Relaxed structures: BiAs3S6

In BiAs3S6, one S atom in 24 (site 1 of 6) was replaced by Sb or Te. All runs used one cell of 40 atoms, in which the atoms and the lattice relaxed.

Sb substituting for S (site 1 of 6) in BiAs3S6 (P21/m), 1 in 24, relaxed in r2SCAN+D3(BJ):
40
Lattice="0 -7.4172 0 11.2615 0 0.0948 -3.7113 3.7086 11.006" pbc="T T T"
Bi 1.971 -0.927 0.102
S 4.22 -6.489 0.705
S 4.22 -2.783 0.705
S 10.516 -0.927 1.317
S 10.577 -4.636 1.378
As 6.333 -0.927 1.53
As 6.333 -4.636 1.563
S 7.761 -6.486 2.196
S 7.761 -2.785 2.196
S 1.851 -2.681 3.156
S 1.851 0.827 3.156
As -0.385 -2.688 3.731
As -0.385 0.833 3.731
S 4.712 -0.927 4.38
S 4.919 -4.636 4.573
As 2.424 -0.927 4.703
S -0.402 -0.927 5.224
As 2.342 -4.636 5.331
Sb -0.396 -4.636 5.646
S 7.725 -2.818 5.779
S 7.725 0.964 5.779
As 5.086 -2.858 6.164
As 5.086 1.004 6.164
S 2.729 -2.895 6.753
S 2.729 1.041 6.753
As 7.915 -4.636 7.299
As 7.88 -0.927 7.354
S 5.693 -4.636 7.941
S 5.76 -0.927 8.05
S -0.099 -0.927 8.811
S -0.112 2.781 8.912
S -2.951 -2.799 9.553
As 1.324 -2.785 9.614
S -2.951 0.945 9.553
As 1.324 0.931 9.614
S 3.256 -0.927 10.423
S 3.285 2.781 10.399
Bi 5.69 -2.76 10.908
Bi 5.69 0.906 10.908
Bi -1.713 -0.927 10.966

Sb substituting for S (site 1 of 6) in BiAs3S6 (P21/m), 1 in 24, relaxed in rVV10:
40
Lattice="0 -7.5885 0 11.4633 0 0.1199 -3.7525 3.7942 10.9237" pbc="T T T"
Bi 2.056 -4.743 0.023
Bi 1.983 -0.949 0.221
S 4.304 -6.639 0.756
S 4.304 -2.847 0.756
S 10.754 -4.743 1.407
S 10.685 -0.949 1.362
As 6.445 -4.743 1.594
As 6.441 -0.949 1.566
S 7.895 -6.637 2.248
S 7.895 -2.848 2.248
S 1.853 -2.757 3.07
S 1.853 0.86 3.07
As -0.419 -2.753 3.682
As -0.419 0.856 3.682
S 4.818 -0.949 4.338
S 5.036 -4.743 4.487
As 2.47 -0.949 4.717
As 2.364 -4.743 5.216
S -0.407 -0.949 5.201
Sb -0.432 -4.743 5.66
S 7.909 -2.867 5.747
S 7.909 0.97 5.747
As 5.219 -2.923 6.107
As 5.219 1.026 6.107
S 2.775 -2.947 6.686
S 2.775 1.05 6.686
As 8.093 -4.743 7.308
As 8.07 -0.949 7.349
S 5.814 -4.743 7.944
S 5.888 -0.949 8.051
S -0.074 -0.949 8.716
S -0.078 2.846 8.829
S -2.956 -2.871 9.504
As 1.384 -2.851 9.521
S -2.956 0.974 9.504
As 1.384 0.954 9.521
S 3.372 -0.949 10.319
S 3.382 2.846 10.299
Bi 5.803 -2.819 10.812
Bi 5.803 0.922 10.812

Te substituting for S (site 1 of 6) in BiAs3S6 (P21/m), 1 in 24, relaxed in r2SCAN+D3(BJ):
40
Lattice="0 -7.4338 0 11.3916 0 -0.0265 -3.8683 3.7169 10.9586" pbc="T T T"
Bi 2.001 -4.646 0.006
Bi 1.983 -0.929 0.147
S 4.322 -6.499 0.686
S 4.322 -2.794 0.686
S 10.682 -4.646 1.249
S 10.651 -0.929 1.24
As 6.441 -4.646 1.48
As 6.435 -0.929 1.456
S 7.882 -6.506 2.108
S 7.882 -2.786 2.108
S 1.841 -2.676 3.049
S 1.841 0.818 3.049
As -0.395 -2.673 3.578
As -0.395 0.814 3.578
S 4.682 -0.929 4.294
S 4.895 -4.646 4.473
As 2.415 -0.929 4.668
As 2.372 -4.646 5.132
S -0.458 -0.929 5.096
Te -0.396 -4.646 5.492
S 7.761 -2.773 5.714
S 7.761 0.915 5.714
As 5.063 -2.853 6.065
As 5.063 0.995 6.065
S 2.728 -2.902 6.623
S 2.728 1.043 6.623
As 7.889 -4.646 7.189
As 7.838 -0.929 7.269
S 5.688 -4.646 7.844
S 5.697 -0.929 7.972
S -0.26 -0.929 8.777
S -0.271 2.788 8.875
As 1.172 -2.797 9.527
As 1.172 0.939 9.527
S -3.095 -2.814 9.592
S -3.095 0.956 9.592
S 3.225 -0.929 10.297
S 3.215 2.788 10.274
Bi 5.593 -2.766 10.763
Bi 5.593 0.907 10.763

Te substituting for S (site 1 of 6) in BiAs3S6 (P21/m), 1 in 24, relaxed in rVV10:
40
Lattice="0 -7.5947 0 11.5234 0 0.052 -3.8375 3.7974 10.9488" pbc="T T T"
Bi 2.042 -4.747 0.043
Bi 2.015 -0.949 0.211
S 4.359 -6.636 0.745
S 4.359 -2.857 0.745
S 10.806 -4.747 1.342
S 10.761 -0.949 1.315
As 6.491 -0.949 1.537
As 6.487 -4.747 1.561
S 7.951 -6.647 2.214
S 7.951 -2.846 2.214
S 1.857 -2.75 3.029
S 1.857 0.852 3.029
As -0.43 -2.73 3.57
As -0.43 0.831 3.57
S 4.805 -0.949 4.33
S 5.014 -4.747 4.471
As 2.449 -0.949 4.724
As 2.406 -4.747 5.135
S -0.435 -0.949 5.141
Te -0.406 -4.747 5.52
S 7.914 -2.831 5.751
S 7.914 0.933 5.751
As 5.196 -2.905 6.091
As 5.196 1.007 6.091
S 2.766 -2.944 6.652
S 2.766 1.045 6.652
As 8.063 -4.747 7.281
As 8.036 -0.949 7.337
S 5.814 -4.747 7.94
S 5.837 -0.949 8.046
S -0.161 -0.949 8.742
S -0.174 2.848 8.858
As 1.289 -2.857 9.522
As 1.289 0.959 9.522
S -3.044 -2.876 9.574
S -3.044 0.978 9.574
S 3.348 -0.949 10.314
S 3.349 2.848 10.292
Bi 5.727 -2.821 10.788
Bi 5.727 0.923 10.788
